Relaxed structures: Sc2GaN3

Biaxial strain was applied to Sc2GaN3 in the (001) plane. Positive strain is tensile. The atoms and the rest of the lattice relaxed, so that the only stress is the imposed one.

Sc2GaN3 (I4/mmm), relaxed in r2SCAN:
{"group": "I4/mmm", "cell": {"a": 3.141, "c": 13.163}, "sites": [["Ga", "2a", 0, 0, 0], ["N", "2b", 0, 0, 0.5], ["N", "4e", 0, 0, 0.1631], ["Sc", "4e", 0, 0, 0.3372]]}

Sc2GaN3 (I4/mmm), -1% biaxial strain in the (001) plane, relaxed in HSE06:
{"group": "I4/mmm", "cell": {"a": 3.102, "c": 13.238}, "sites": [["Ga", "2a", 0, 0, 0], ["N", "2b", 0, 0, 0.5], ["N", "4e", 0, 0, 0.1634], ["Sc", "4e", 0, 0, 0.3373]]}

Sc2GaN3 (I4/mmm), -1% biaxial strain in the (001) plane, relaxed in PBEsol:
{"group": "I4/mmm", "cell": {"a": 3.09, "c": 13.236}, "sites": [["Ga", "2a", 0, 0, 0], ["N", "2b", 0, 0, 0.5], ["N", "4e", 0, 0, 0.1645], ["Sc", "4e", 0, 0, 0.3366]]}

Sc2GaN3 (I4/mmm), -1% biaxial strain in the (001) plane, relaxed in r2SCAN:
{"group": "I4/mmm", "cell": {"a": 3.109, "c": 13.266}, "sites": [["Ga", "2a", 0, 0, 0], ["N", "2b", 0, 0, 0.5], ["N", "4e", 0, 0, 0.1635], ["Sc", "4e", 0, 0, 0.3372]]}

Sc2GaN3 (I4/mmm), +1% biaxial strain in the (001) plane, relaxed in HSE06:
{"group": "I4/mmm", "cell": {"a": 3.165, "c": 13.035}, "sites": [["Ga", "2a", 0, 0, 0], ["N", "2b", 0, 0, 0.5], ["N", "4e", 0, 0, 0.1627], ["Sc", "4e", 0, 0, 0.3374]]}

Sc2GaN3 (I4/mmm), +1% biaxial strain in the (001) plane, relaxed in PBEsol:
{"group": "I4/mmm", "cell": {"a": 3.153, "c": 13.04}, "sites": [["Ga", "2a", 0, 0, 0], ["N", "2b", 0, 0, 0.5], ["N", "4e", 0, 0, 0.1637], ["Sc", "4e", 0, 0, 0.3367]]}

Sc2GaN3 (I4/mmm), +1% biaxial strain in the (001) plane, relaxed in r2SCAN:
{"group": "I4/mmm", "cell": {"a": 3.172, "c": 13.064}, "sites": [["Ga", "2a", 0, 0, 0], ["N", "2b", 0, 0, 0.5], ["N", "4e", 0, 0, 0.1627], ["Sc", "4e", 0, 0, 0.3373]]}

Sc2GaN3 (I4/mmm), +2% biaxial strain in the (001) plane, relaxed in HSE06:
{"group": "I4/mmm", "cell": {"a": 3.196, "c": 12.94}, "sites": [["Ga", "2a", 0, 0, 0], ["N", "2b", 0, 0, 0.5], ["N", "4e", 0, 0, 0.1624], ["Sc", "4e", 0, 0, 0.3375]]}

Sc2GaN3 (I4/mmm), +2% biaxial strain in the (001) plane, relaxed in PBEsol:
{"group": "I4/mmm", "cell": {"a": 3.184, "c": 12.948}, "sites": [["Ga", "2a", 0, 0, 0], ["N", "2b", 0, 0, 0.5], ["N", "4e", 0, 0, 0.1634], ["Sc", "4e", 0, 0, 0.3368]]}

Sc2GaN3 (I4/mmm), +2% biaxial strain in the (001) plane, relaxed in r2SCAN:
{"group": "I4/mmm", "cell": {"a": 3.204, "c": 12.97}, "sites": [["Ga", "2a", 0, 0, 0], ["N", "2b", 0, 0, 0.5], ["N", "4e", 0, 0, 0.1624], ["Sc", "4e", 0, 0, 0.3374]]}

Sc2GaN3 (I4/mmm), +2% biaxial strain in the (001) plane, other dimensions held, relaxed in HSE06:
{"group": "I4/mmm", "cell": {"a": 3.196, "c": 13.135}, "sites": [["Ga", "2a", 0, 0, 0], ["N", "2b", 0, 0, 0.5], ["N", "4e", 0, 0, 0.1624], ["Sc", "4e", 0, 0, 0.3379]]}

Sc2GaN3 (I4/mmm), +2% biaxial strain in the (001) plane, other dimensions held, relaxed in PBEsol:
{"group": "I4/mmm", "cell": {"a": 3.184, "c": 13.136}, "sites": [["Ga", "2a", 0, 0, 0], ["N", "2b", 0, 0, 0.5], ["N", "4e", 0, 0, 0.1636], ["Sc", "4e", 0, 0, 0.3371]]}

Sc2GaN3 (I4/mmm), +2% biaxial strain in the (001) plane, other dimensions held, relaxed in r2SCAN:
{"group": "I4/mmm", "cell": {"a": 3.204, "c": 13.165}, "sites": [["Ga", "2a", 0, 0, 0], ["N", "2b", 0, 0, 0.5], ["N", "4e", 0, 0, 0.1625], ["Sc", "4e", 0, 0, 0.3377]]}
